Relaxed structures: Sn5Ge4Si

Hydrostatic pressure was applied to Sn5Ge4Si. The atoms and the lattice relaxed at each pressure.

Sn5Ge4Si (Imm2), relaxed in SG4 (VASP):
{"group": "Imm2", "cell": {"a": 4.282, "b": 4.296, "c": 30.366}, "sites": [["Ge", "2a", 0, 0, 0.1959], ["Ge", "2a", 0, 0, 0.4121], ["Ge", "2a", 0, 0, 0.5948], ["Ge", "2a", 0, 0, 0.9937], ["Si", "2b", 0, 0.5, 0.4527], ["Sn", "2a", 0, 0, 0.8041], ["Sn", "2b", 0, 0.5, 0.0442], ["Sn", "2b", 0, 0.5, 0.246], ["Sn", "2b", 0, 0.5, 0.6451], ["Sn", "2b", 0, 0.5, 0.8614]]}

Sn5Ge4Si (Imm2), relaxed in BLYP (VASP):
{"group": "Imm2", "cell": {"a": 4.463, "b": 4.477, "c": 31.854}, "sites": [["Ge", "2b", 0, 0.5, 0.1962], ["Ge", "2b", 0, 0.5, 0.4108], ["Ge", "2b", 0, 0.5, 0.5953], ["Ge", "2b", 0, 0.5, 0.9945], ["Si", "2a", 0, 0, 0.4526], ["Sn", "2a", 0, 0, 0.045], ["Sn", "2a", 0, 0, 0.2462], ["Sn", "2a", 0, 0, 0.6454], ["Sn", "2a", 0, 0, 0.8602], ["Sn", "2b", 0, 0.5, 0.8037]]}

Sn5Ge4Si (Imm2), relaxed in r2SCAN+SOC (our DFT code):
{"group": "Imm2", "cell": {"a": 4.304, "b": 4.309, "c": 30.595}, "sites": [["Ge", "2b", 0, 0.5, 0.196], ["Ge", "2b", 0, 0.5, 0.411], ["Ge", "2b", 0, 0.5, 0.5953], ["Ge", "2b", 0, 0.5, 0.9945], ["Si", "2a", 0, 0, 0.4527], ["Sn", "2a", 0, 0, 0.045], ["Sn", "2a", 0, 0, 0.2461], ["Sn", "2a", 0, 0, 0.6455], ["Sn", "2a", 0, 0, 0.8605], ["Sn", "2b", 0, 0.5, 0.8035]]}

Sn5Ge4Si (Imm2), relaxed in vdW-DF-C09 (SIESTA):
{"group": "Imm2", "cell": {"a": 4.334, "b": 4.344, "c": 30.77}, "sites": [["Ge", "2b", 0, 0.5, 0.1961], ["Ge", "2b", 0, 0.5, 0.4111], ["Ge", "2b", 0, 0.5, 0.5952], ["Ge", "2b", 0, 0.5, 0.9943], ["Si", "2a", 0, 0, 0.4527], ["Sn", "2a", 0, 0, 0.0448], ["Sn", "2a", 0, 0, 0.2462], ["Sn", "2a", 0, 0, 0.6454], ["Sn", "2a", 0, 0, 0.8606], ["Sn", "2b", 0, 0.5, 0.8037]]}

Sn5Ge4Si (Imm2), at 2 GPa, relaxed in r2SCAN (our DFT code):
{"group": "Imm2", "cell": {"a": 4.257, "b": 4.262, "c": 30.258}, "sites": [["Ge", "2b", 0, 0.5, 0.1959], ["Ge", "2b", 0, 0.5, 0.4113], ["Ge", "2b", 0, 0.5, 0.5952], ["Ge", "2b", 0, 0.5, 0.9943], ["Si", "2a", 0, 0, 0.4527], ["Sn", "2a", 0, 0, 0.0449], ["Sn", "2a", 0, 0, 0.246], ["Sn", "2a", 0, 0, 0.6454], ["Sn", "2a", 0, 0, 0.8607], ["Sn", "2b", 0, 0.5, 0.8035]]}

Sn5Ge4Si (Imm2), at 2 GPa, relaxed in PBEsol (our DFT code):
{"group": "Imm2", "cell": {"a": 4.245, "b": 4.257, "c": 30.106}, "sites": [["Ge", "2a", 0, 0, 0.1959], ["Ge", "2a", 0, 0, 0.4119], ["Ge", "2a", 0, 0, 0.5949], ["Ge", "2a", 0, 0, 0.9938], ["Si", "2b", 0, 0.5, 0.4527], ["Sn", "2a", 0, 0, 0.8039], ["Sn", "2b", 0, 0.5, 0.0444], ["Sn", "2b", 0, 0.5, 0.246], ["Sn", "2b", 0, 0.5, 0.6452], ["Sn", "2b", 0, 0.5, 0.8612]]}

Sn5Ge4Si (Imm2), at 2 GPa, relaxed in SG4 (VASP):
{"group": "Imm2", "cell": {"a": 4.235, "b": 4.249, "c": 30.006}, "sites": [["Ge", "2a", 0, 0, 0.1959], ["Ge", "2a", 0, 0, 0.4123], ["Ge", "2a", 0, 0, 0.5947], ["Ge", "2a", 0, 0, 0.9935], ["Si", "2b", 0, 0.5, 0.4527], ["Sn", "2a", 0, 0, 0.8041], ["Sn", "2b", 0, 0.5, 0.0441], ["Sn", "2b", 0, 0.5, 0.246], ["Sn", "2b", 0, 0.5, 0.645], ["Sn", "2b", 0, 0.5, 0.8616]]}

Sn5Ge4Si (Imm2), at 2 GPa, relaxed in BLYP (VASP):
{"group": "Imm2", "cell": {"a": 4.394, "b": 4.405, "c": 31.326}, "sites": [["Ge", "2a", 0, 0, 0.1961], ["Ge", "2a", 0, 0, 0.411], ["Ge", "2a", 0, 0, 0.5952], ["Ge", "2a", 0, 0, 0.9943], ["Si", "2b", 0, 0.5, 0.4526], ["Sn", "2a", 0, 0, 0.8037], ["Sn", "2b", 0, 0.5, 0.0449], ["Sn", "2b", 0, 0.5, 0.2462], ["Sn", "2b", 0, 0.5, 0.6454], ["Sn", "2b", 0, 0.5, 0.8604]]}

Sn5Ge4Si (Imm2), at 2 GPa, relaxed in r2SCAN+SOC (our DFT code):
{"group": "Imm2", "cell": {"a": 4.256, "b": 4.261, "c": 30.249}, "sites": [["Ge", "2a", 0, 0, 0.1959], ["Ge", "2a", 0, 0, 0.4113], ["Ge", "2a", 0, 0, 0.5952], ["Ge", "2a", 0, 0, 0.9943], ["Si", "2b", 0, 0.5, 0.4527], ["Sn", "2a", 0, 0, 0.8035], ["Sn", "2b", 0, 0.5, 0.0449], ["Sn", "2b", 0, 0.5, 0.246], ["Sn", "2b", 0, 0.5, 0.6454], ["Sn", "2b", 0, 0.5, 0.8607]]}

Sn5Ge4Si (Imm2), at 2 GPa, relaxed in HSE06 (our DFT code):
{"group": "Imm2", "cell": {"a": 4.257, "b": 4.258, "c": 30.251}, "sites": [["Ge", "2b", 0, 0.5, 0.0056], ["Ge", "2b", 0, 0.5, 0.4047], ["Ge", "2b", 0, 0.5, 0.5891], ["Ge", "2b", 0, 0.5, 0.804], ["Si", "2a", 0, 0, 0.0473], ["Sn", "2a", 0, 0, 0.2538], ["Sn", "2a", 0, 0, 0.4549], ["Sn", "2a", 0, 0, 0.6396], ["Sn", "2a", 0, 0, 0.8543], ["Sn", "2b", 0, 0.5, 0.1967]]}

Sn5Ge4Si (Imm2), at 2 GPa, relaxed in vdW-DF-C09 (SIESTA):
{"group": "Imm2", "cell": {"a": 4.282, "b": 4.293, "c": 30.397}, "sites": [["Ge", "2a", 0, 0, 0.196], ["Ge", "2a", 0, 0, 0.4114], ["Ge", "2a", 0, 0, 0.5951], ["Ge", "2a", 0, 0, 0.9941], ["Si", "2b", 0, 0.5, 0.4527], ["Sn", "2a", 0, 0, 0.8037], ["Sn", "2b", 0, 0.5, 0.0446], ["Sn", "2b", 0, 0.5, 0.2461], ["Sn", "2b", 0, 0.5, 0.6454], ["Sn", "2b", 0, 0.5, 0.8608]]}

Sn5Ge4Si (Imm2), at 4 GPa, relaxed in r2SCAN (our DFT code):
{"group": "Imm2", "cell": {"a": 4.217, "b": 4.22, "c": 29.954}, "sites": [["Ge", "2b", 0, 0.5, 0.1959], ["Ge", "2b", 0, 0.5, 0.4115], ["Ge", "2b", 0, 0.5, 0.5951], ["Ge", "2b", 0, 0.5, 0.9941], ["Si", "2a", 0, 0, 0.4528], ["Sn", "2a", 0, 0, 0.0448], ["Sn", "2a", 0, 0, 0.246], ["Sn", "2a", 0, 0, 0.6454], ["Sn", "2a", 0, 0, 0.8609], ["Sn", "2b", 0, 0.5, 0.8036]]}

Sn5Ge4Si (Imm2), at 4 GPa, relaxed in PBEsol (our DFT code):
{"group": "Imm2", "cell": {"a": 4.204, "b": 4.217, "c": 29.782}, "sites": [["Ge", "2b", 0, 0.5, 0.1959], ["Ge", "2b", 0, 0.5, 0.4121], ["Ge", "2b", 0, 0.5, 0.5948], ["Ge", "2b", 0, 0.5, 0.9936], ["Si", "2a", 0, 0, 0.4527], ["Sn", "2a", 0, 0, 0.0443], ["Sn", "2a", 0, 0, 0.246], ["Sn", "2a", 0, 0, 0.6451], ["Sn", "2a", 0, 0, 0.8614], ["Sn", "2b", 0, 0.5, 0.804]]}

Sn5Ge4Si (Imm2), at 4 GPa, relaxed in SG4 (VASP):
{"group": "Imm2", "cell": {"a": 4.194, "b": 4.211, "c": 29.686}, "sites": [["Ge", "2b", 0, 0.5, 0.1958], ["Ge", "2b", 0, 0.5, 0.4126], ["Ge", "2b", 0, 0.5, 0.5946], ["Ge", "2b", 0, 0.5, 0.9933], ["Si", "2a", 0, 0, 0.4527], ["Sn", "2a", 0, 0, 0.044], ["Sn", "2a", 0, 0, 0.246], ["Sn", "2a", 0, 0, 0.6449], ["Sn", "2a", 0, 0, 0.8618], ["Sn", "2b", 0, 0.5, 0.8042]]}

Sn5Ge4Si (Imm2), at 4 GPa, relaxed in BLYP (VASP):
{"group": "Imm2", "cell": {"a": 4.337, "b": 4.348, "c": 30.905}, "sites": [["Ge", "2b", 0, 0.5, 0.1961], ["Ge", "2b", 0, 0.5, 0.4112], ["Ge", "2b", 0, 0.5, 0.5952], ["Ge", "2b", 0, 0.5, 0.9942], ["Si", "2a", 0, 0, 0.4527], ["Sn", "2a", 0, 0, 0.0448], ["Sn", "2a", 0, 0, 0.2462], ["Sn", "2a", 0, 0, 0.6454], ["Sn", "2a", 0, 0, 0.8606], ["Sn", "2b", 0, 0.5, 0.8037]]}

Sn5Ge4Si (Imm2), at 4 GPa, relaxed in r2SCAN+SOC (our DFT code):
{"group": "Imm2", "cell": {"a": 4.216, "b": 4.219, "c": 29.947}, "sites": [["Ge", "2a", 0, 0, 0.1959], ["Ge", "2a", 0, 0, 0.4115], ["Ge", "2a", 0, 0, 0.5951], ["Ge", "2a", 0, 0, 0.9941], ["Si", "2b", 0, 0.5, 0.4528], ["Sn", "2a", 0, 0, 0.8036], ["Sn", "2b", 0, 0.5, 0.0448], ["Sn", "2b", 0, 0.5, 0.246], ["Sn", "2b", 0, 0.5, 0.6454], ["Sn", "2b", 0, 0.5, 0.8609]]}

Sn5Ge4Si (Imm2), at 4 GPa, relaxed in HSE06 (our DFT code):
{"group": "Imm2", "cell": {"a": 4.216, "b": 4.218, "c": 29.968}, "sites": [["Ge", "2b", 0, 0.5, 0.0057], ["Ge", "2b", 0, 0.5, 0.4047], ["Ge", "2b", 0, 0.5, 0.5889], ["Ge", "2b", 0, 0.5, 0.804], ["Si", "2a", 0, 0, 0.0473], ["Sn", "2a", 0, 0, 0.2539], ["Sn", "2a", 0, 0, 0.455], ["Sn", "2a", 0, 0, 0.6394], ["Sn", "2a", 0, 0, 0.8544], ["Sn", "2b", 0, 0.5, 0.1966]]}

Sn5Ge4Si (Imm2), at 4 GPa, relaxed in vdW-DF-C09 (SIESTA):
{"group": "Imm2", "cell": {"a": 4.24, "b": 4.251, "c": 30.047}, "sites": [["Ge", "2a", 0, 0, 0.196], ["Ge", "2a", 0, 0, 0.4117], ["Ge", "2a", 0, 0, 0.595], ["Ge", "2a", 0, 0, 0.9938], ["Si", "2b", 0, 0.5, 0.4527], ["Sn", "2a", 0, 0, 0.8038], ["Sn", "2b", 0, 0.5, 0.0445], ["Sn", "2b", 0, 0.5, 0.2462], ["Sn", "2b", 0, 0.5, 0.6453], ["Sn", "2b", 0, 0.5, 0.861]]}

Sn5Ge4Si (Imm2), at 6 GPa, relaxed in r2SCAN (our DFT code):
{"group": "Imm2", "cell": {"a": 4.181, "b": 4.183, "c": 29.696}, "sites": [["Ge", "2a", 0, 0, 0.1958], ["Ge", "2a", 0, 0, 0.4117], ["Ge", "2a", 0, 0, 0.595], ["Ge", "2a", 0, 0, 0.9939], ["Si", "2b", 0, 0.5, 0.4528], ["Sn", "2a", 0, 0, 0.8036], ["Sn", "2b", 0, 0.5, 0.0447], ["Sn", "2b", 0, 0.5, 0.2459], ["Sn", "2b", 0, 0.5, 0.6453], ["Sn", "2b", 0, 0.5, 0.8611]]}

Sn5Ge4Si (Imm2), at 6 GPa, relaxed in PBEsol (our DFT code):
{"group": "Imm2", "cell": {"a": 4.168, "b": 4.181, "c": 29.502}, "sites": [["Ge", "2a", 0, 0, 0.1959], ["Ge", "2a", 0, 0, 0.4123], ["Ge", "2a", 0, 0, 0.5948], ["Ge", "2a", 0, 0, 0.9935], ["Si", "2b", 0, 0.5, 0.4527], ["Sn", "2a", 0, 0, 0.8041], ["Sn", "2b", 0, 0.5, 0.0442], ["Sn", "2b", 0, 0.5, 0.246], ["Sn", "2b", 0, 0.5, 0.6451], ["Sn", "2b", 0, 0.5, 0.8616]]}

Sn5Ge4Si (Imm2), at 6 GPa, relaxed in SG4 (VASP):
{"group": "Imm2", "cell": {"a": 4.16, "b": 4.177, "c": 29.402}, "sites": [["Ge", "2a", 0, 0, 0.1958], ["Ge", "2a", 0, 0, 0.4128], ["Ge", "2a", 0, 0, 0.5946], ["Ge", "2a", 0, 0, 0.9932], ["Si", "2b", 0, 0.5, 0.4527], ["Sn", "2a", 0, 0, 0.8043], ["Sn", "2b", 0, 0.5, 0.0439], ["Sn", "2b", 0, 0.5, 0.2459], ["Sn", "2b", 0, 0.5, 0.6449], ["Sn", "2b", 0, 0.5, 0.862]]}

Sn5Ge4Si (Imm2), at 6 GPa, relaxed in BLYP (VASP):
{"group": "Imm2", "cell": {"a": 4.29, "b": 4.3, "c": 30.554}, "sites": [["Ge", "2b", 0, 0.5, 0.1961], ["Ge", "2b", 0, 0.5, 0.4115], ["Ge", "2b", 0, 0.5, 0.5951], ["Ge", "2b", 0, 0.5, 0.994], ["Si", "2a", 0, 0, 0.4527], ["Sn", "2a", 0, 0, 0.0447], ["Sn", "2a", 0, 0, 0.2462], ["Sn", "2a", 0, 0, 0.6454], ["Sn", "2a", 0, 0, 0.8608], ["Sn", "2b", 0, 0.5, 0.8037]]}

Sn5Ge4Si (Imm2), at 6 GPa, relaxed in r2SCAN+SOC (our DFT code):
{"group": "Imm2", "cell": {"a": 4.181, "b": 4.182, "c": 29.685}, "sites": [["Ge", "2a", 0, 0, 0.1958], ["Ge", "2a", 0, 0, 0.4117], ["Ge", "2a", 0, 0, 0.595], ["Ge", "2a", 0, 0, 0.9939], ["Si", "2b", 0, 0.5, 0.4528], ["Sn", "2a", 0, 0, 0.8036], ["Sn", "2b", 0, 0.5, 0.0447], ["Sn", "2b", 0, 0.5, 0.246], ["Sn", "2b", 0, 0.5, 0.6453], ["Sn", "2b", 0, 0.5, 0.8611]]}

Sn5Ge4Si (Imm2), at 6 GPa, relaxed in HSE06 (our DFT code):
{"group": "Imm2", "cell": {"a": 4.18, "b": 4.183, "c": 29.717}, "sites": [["Ge", "2b", 0, 0.5, 0.0059], ["Ge", "2b", 0, 0.5, 0.4048], ["Ge", "2b", 0, 0.5, 0.5887], ["Ge", "2b", 0, 0.5, 0.8041], ["Si", "2a", 0, 0, 0.0473], ["Sn", "2a", 0, 0, 0.2539], ["Sn", "2a", 0, 0, 0.4551], ["Sn", "2a", 0, 0, 0.6392], ["Sn", "2a", 0, 0, 0.8545], ["Sn", "2b", 0, 0.5, 0.1965]]}

Sn5Ge4Si (Imm2), at 6 GPa, relaxed in vdW-DF-C09 (SIESTA):
{"group": "Imm2", "cell": {"a": 4.202, "b": 4.214, "c": 29.769}, "sites": [["Ge", "2b", 0, 0.5, 0.196], ["Ge", "2b", 0, 0.5, 0.4119], ["Ge", "2b", 0, 0.5, 0.5949], ["Ge", "2b", 0, 0.5, 0.9937], ["Si", "2a", 0, 0, 0.4526], ["Sn", "2a", 0, 0, 0.0444], ["Sn", "2a", 0, 0, 0.2462], ["Sn", "2a", 0, 0, 0.6452], ["Sn", "2a", 0, 0, 0.8611], ["Sn", "2b", 0, 0.5, 0.8039]]}
